Relaxed structures: BiSBr

In BiSBr, one Bi atom in 8 was replaced by Ge or Cd. All runs used one cell of 24 atoms, in which the atoms and the lattice relaxed.

Ge substituting for Bi in BiSBr (Pnma), 1 in 8, spin-polarized, relaxed in r2SCAN+D3(BJ) (VASP):
24
Lattice="0 -8.0592 0 8.2358 0 -0.034 -0.0405 4.0296 9.868" pbc="T T T"
S 6.881 -4.893 0.38
S 6.881 -1.152 0.38
Bi 1.118 -5.041 1.324
Bi 1.118 -1.003 1.324
Br 4.054 -7.052 1.651
Br 3.968 -3.022 1.7
Br 8.037 1.007 3.077
Br 8.149 -3.022 3.199
Bi 5.179 -5.041 3.634
Bi 5.179 -1.003 3.634
S 2.702 -5.063 4.396
S 2.702 -0.982 4.396
S 5.406 -3.022 5.431
S 5.478 1.007 5.433
Bi 2.895 -3.022 6.234
Bi 3.007 1.007 6.242
Br 0.063 -4.999 6.666
Br 0.063 -1.046 6.666
Br 4.134 -1.047 8.095
Br 4.134 3.062 8.095
Bi 7.142 -3.022 8.317
Ge 7.364 1.007 8.987
S 1.31 -3.022 9.384
S 1.376 1.007 9.363

Ge substituting for Bi in BiSBr (Pnma), 1 in 8, spin-polarized, relaxed in PBE+D3(BJ) (Quantum ESPRESSO):
24
Lattice="0 -8.0319 0 8.1819 0 -0.0162 -0.0195 4.0159 9.7258" pbc="T T T"
S 6.83 -4.865 0.399
S 6.83 -1.159 0.399
Bi 1.158 -5.024 1.314
Bi 1.158 -1 1.314
Br 4.043 -7.028 1.589
Br 3.958 -3.012 1.65
Br 7.987 1.004 3.088
Br 8.086 -3.012 3.209
Bi 5.195 -5.024 3.58
Bi 5.195 -1 3.58
S 2.671 -5.044 4.309
S 2.671 -0.98 4.309
S 5.392 -3.012 5.398
S 5.461 1.004 5.402
Bi 2.842 -3.012 6.174
Bi 2.944 1.004 6.166
Br 0.05 -5.05 6.575
Br 0.05 -0.974 6.575
Br 4.126 -1.05 8.023
Br 4.126 3.058 8.023
Bi 7.016 -3.012 8.302
Ge 7.378 1.004 8.722
S 1.329 -3.012 9.208
S 1.454 1.004 9.208

Cd substituting for Bi in BiSBr (Pnma), 1 in 8, spin-polarized, relaxed in r2SCAN+D3(BJ) (VASP):
24
Lattice="0 -8.1127 0 8.3487 0 -0.2312 -0.2741 4.0563 9.6459" pbc="T T T"
S 6.994 -4.91 -0.026
S 6.994 -1.174 -0.026
Bi 0.977 -5.069 1.303
Bi 0.977 -1.016 1.303
Br 4.258 -7.099 1.599
Br 4.246 -3.042 1.638
Br 8.013 1.014 2.906
Br 8.107 -3.042 2.978
Bi 5.259 -5.072 3.557
Bi 5.259 -1.012 3.557
S 2.734 -5.115 4.188
S 2.734 -0.969 4.188
S 5.319 -3.042 5.359
S 5.376 1.014 5.489
Bi 2.771 -3.042 6.003
Bi 2.8 1.014 6.059
Br -0.01 -5.102 6.386
Br -0.01 -0.983 6.386
Cd 7.043 1.014 7.717
Br 3.821 -1.054 7.95
Br 3.821 3.082 7.95
Bi 7.051 -3.042 8.054
S 1.14 -3.042 9.192
S 1.223 1.014 9.266

Cd substituting for Bi in BiSBr (Pnma), 1 in 8, spin-polarized, relaxed in PBE+D3(BJ) (Quantum ESPRESSO):
24
Lattice="0 -8.1211 0 8.2894 0 -0.2493 -0.2962 4.0605 9.5312" pbc="T T T"
S 6.903 -4.927 -0.021
S 6.903 -1.164 -0.021
Bi 1.004 -5.067 1.287
Bi 1.004 -1.024 1.287
Br 4.264 -7.106 1.543
Br 4.242 -3.045 1.586
Br 8.047 -3.045 2.948
Br 7.969 1.015 2.881
Bi 5.272 -5.079 3.509
Bi 5.272 -1.012 3.509
S 2.703 -5.124 4.089
S 2.703 -0.967 4.089
S 5.266 -3.045 5.32
S 5.33 1.015 5.452
Bi 2.664 -3.045 5.911
Bi 2.707 1.015 5.985
Br -0.014 -5.094 6.277
Br -0.014 -0.996 6.277
Cd 6.947 1.015 7.654
Bi 6.948 -3.045 7.922
Br 3.742 -1.058 7.866
Br 3.742 3.088 7.866
S 1.141 -3.045 9.061
S 1.175 1.015 9.105
